Relaxed structures: ZrMoN2

In ZrMoN2, one N atom in 18 was replaced by C or O. All runs used one cell of 36 atoms, in which the atoms and the lattice relaxed.

ZrMoN2 (started in P-6m2), relaxed in LAK (VASP):
{"group": "P3m1", "cell": {"a": 3.003, "c": 5.793}, "sites": [["Mo", "1b", "1/3", "2/3", 0.5001], ["N", "1c", "2/3", "1/3", 0.2775], ["N", "1c", "2/3", "1/3", 0.7225], ["Zr", "1a", 0, 0, 0.9999]]}

C substituting for N in ZrMoN2 (P-6m2), 1 in 18, relaxed in PBEsol (VASP):
{"group": "R3m", "cell": {"a": 8.955, "c": 16.699}, "sites": [["C", "3a", 0, 0, 0.3531], ["Mo", "9b", 0.1107, 0.2215, 0.2784], ["Mo", "9b", 0.1108, 0.2217, 0.6106], ["Mo", "9b", 0.1108, 0.2217, 0.9447], ["N", "3a", 0, 0, 0.0212], ["N", "3a", 0, 0, 0.2006], ["N", "3a", 0, 0, 0.5343], ["N", "3a", 0, 0, 0.6871], ["N", "3a", 0, 0, 0.868], ["N", "18c", 0.0001, 0.3321, 0.8681], ["N", "18c", 0.0011, 0.3334, 0.6877], ["Zr", "9b", 0.2219, 0.111, 0.7777], ["Zr", "9b", 0.222, 0.444, 0.1108], ["Zr", "9b", 0.2221, 0.4441, 0.7781]]}

O substituting for N in ZrMoN2 (P-6m2), 1 in 18, relaxed in PBEsol (VASP):
{"group": "R3m", "cell": {"a": 9.032, "c": 16.526}, "sites": [["Mo", "9b", 0.0913, 0.5457, 0.6023], ["Mo", "9b", 0.1066, 0.5533, 0.9456], ["Mo", "9b", 0.1089, 0.2178, 0.6114], ["N", "3a", 0, 0, 0.2012], ["N", "3a", 0, 0, 0.3554], ["N", "3a", 0, 0, 0.5329], ["N", "3a", 0, 0, 0.6885], ["N", "3a", 0, 0, 0.8732], ["N", "18c", 0.0032, 0.3348, 0.6885], ["N", "18c", 0.0096, 0.3408, 0.1993], ["O", "3a", 0, 0, 0.0399], ["Zr", "9b", 0.2204, 0.1102, 0.7783], ["Zr", "9b", 0.2205, 0.4411, 0.7806], ["Zr", "9b", 0.2218, 0.1109, 0.4426]]}

O substituting for N in ZrMoN2 (P-6m2), 1 in 18, relaxed in LAK (VASP):
{"group": "R3m", "cell": {"a": 9.031, "c": 17.343}, "sites": [["Mo", "9b", 0.1033, 0.5517, 0.9422], ["Mo", "9b", 0.1099, 0.5549, 0.2785], ["Mo", "9b", 0.111, 0.2219, 0.944], ["N", "3a", 0, 0, 0.0183], ["N", "3a", 0, 0, 0.2058], ["N", "3a", 0, 0, 0.5376], ["N", "3a", 0, 0, 0.6863], ["N", "3a", 0, 0, 0.8695], ["N", "18c", 0.0015, 0.3345, 0.0187], ["N", "18c", 0.0023, 0.3342, 0.5359], ["O", "3a", 0, 0, 0.3582], ["Zr", "9b", 0.2214, 0.1107, 0.1112], ["Zr", "9b", 0.2216, 0.4432, 0.1123], ["Zr", "9b", 0.222, 0.444, 0.444]]}
